Relaxed structures: In2TeS

Hydrostatic pressure was applied to In2TeS. The atoms and the lattice relaxed at each pressure.

In2TeS (Ima2), unstable to distortion according to a learned potential, relaxed in PBE (CP2K):
{"group": "Ima2", "cell": {"a": 6.917, "b": 8.447, "c": 8.402}, "sites": [["In", "4a", 0, 0, 0.2473], ["In", "4a", 0, 0, 0.7378], ["S", "4b", 0.25, 0.6551, 0.0829], ["Te", "4b", 0.25, 0.1866, 0.932]]}

In2TeS (Ima2), at 1 GPa, relaxed in r2SCAN (VASP):
{"group": "Ima2", "cell": {"a": 6.804, "b": 8.225, "c": 8.213}, "sites": [["In", "4a", 0, 0, 0.2468], ["In", "4a", 0, 0, 0.736], ["S", "4b", 0.25, 0.6598, 0.0824], ["Te", "4b", 0.25, 0.1873, 0.9347]]}

In2TeS (Ima2), at 1 GPa, relaxed in PBE (CP2K):
{"group": "Ima2", "cell": {"a": 6.862, "b": 8.278, "c": 8.28}, "sites": [["In", "4a", 0, 0, 0.2459], ["In", "4a", 0, 0, 0.7374], ["S", "4b", 0.25, 0.6604, 0.0812], ["Te", "4b", 0.25, 0.1892, 0.9355]]}

In2TeS (Ima2), at 2 GPa, relaxed in r2SCAN (VASP):
{"group": "Ima2", "cell": {"a": 6.763, "b": 8.11, "c": 8.114}, "sites": [["In", "4a", 0, 0, 0.2354], ["In", "4a", 0, 0, 0.7468], ["S", "4b", 0.25, 0.1635, 0.0806], ["Te", "4b", 0.25, 0.6888, 0.9372]]}

In2TeS (Ima2), at 2 GPa, relaxed in PBEsol (VASP):
{"group": "Ima2", "cell": {"a": 6.668, "b": 7.89, "c": 7.908}, "sites": [["In", "4a", 0, 0, 0.248], ["In", "4a", 0, 0, 0.7336], ["S", "4b", 0.25, 0.672, 0.0744], ["Te", "4b", 0.25, 0.1936, 0.944]]}

In2TeS (Ima2), at 2 GPa, relaxed in PBE (CP2K):
{"group": "Ima2", "cell": {"a": 6.813, "b": 8.153, "c": 8.166}, "sites": [["In", "4a", 0, 0, 0.2467], ["In", "4a", 0, 0, 0.7364], ["S", "4b", 0.25, 0.6645, 0.0786], ["Te", "4b", 0.25, 0.1907, 0.9384]]}

In2TeS (Ima2), at 3 GPa, relaxed in r2SCAN (VASP):
{"group": "Ima2", "cell": {"a": 6.729, "b": 8.01, "c": 8.029}, "sites": [["In", "4a", 0, 0, 0.2469], ["In", "4a", 0, 0, 0.7347], ["S", "4b", 0.25, 0.6668, 0.079], ["Te", "4b", 0.25, 0.1899, 0.9394]]}

In2TeS (Ima2), at 3 GPa, relaxed in PBEsol (VASP):
{"group": "Ima2", "cell": {"a": 6.637, "b": 7.802, "c": 7.835}, "sites": [["In", "4a", 0, 0, 0.2485], ["In", "4a", 0, 0, 0.7328], ["S", "4b", 0.25, 0.6754, 0.0727], ["Te", "4b", 0.25, 0.1946, 0.946]]}

In2TeS (Ima2), at 3 GPa, relaxed in PBE (CP2K):
{"group": "Ima2", "cell": {"a": 6.772, "b": 8.04, "c": 8.07}, "sites": [["In", "4a", 0, 0, 0.2355], ["In", "4a", 0, 0, 0.7469], ["S", "4b", 0.25, 0.1684, 0.0765], ["Te", "4b", 0.25, 0.6921, 0.941]]}

In2TeS (Ima2), at 4 GPa, relaxed in r2SCAN (VASP):
{"group": "Ima2", "cell": {"a": 6.693, "b": 7.925, "c": 7.952}, "sites": [["In", "4a", 0, 0, 0.2475], ["In", "4a", 0, 0, 0.734], ["S", "4b", 0.25, 0.6696, 0.0771], ["Te", "4b", 0.25, 0.1909, 0.9413]]}

In2TeS (Ima2), at 4 GPa, relaxed in PBEsol (VASP):
{"group": "Ima2", "cell": {"a": 6.608, "b": 7.723, "c": 7.765}, "sites": [["In", "4a", 0, 0, 0.2494], ["In", "4a", 0, 0, 0.7318], ["S", "4b", 0.25, 0.6783, 0.0708], ["Te", "4b", 0.25, 0.1952, 0.9479]]}

In2TeS (Ima2), at 4 GPa, relaxed in PBE (CP2K):
{"group": "Ima2", "cell": {"a": 6.739, "b": 7.948, "c": 7.988}, "sites": [["In", "4a", 0, 0, 0.2475], ["In", "4a", 0, 0, 0.7347], ["S", "4b", 0.25, 0.6717, 0.0748], ["Te", "4b", 0.25, 0.193, 0.9431]]}
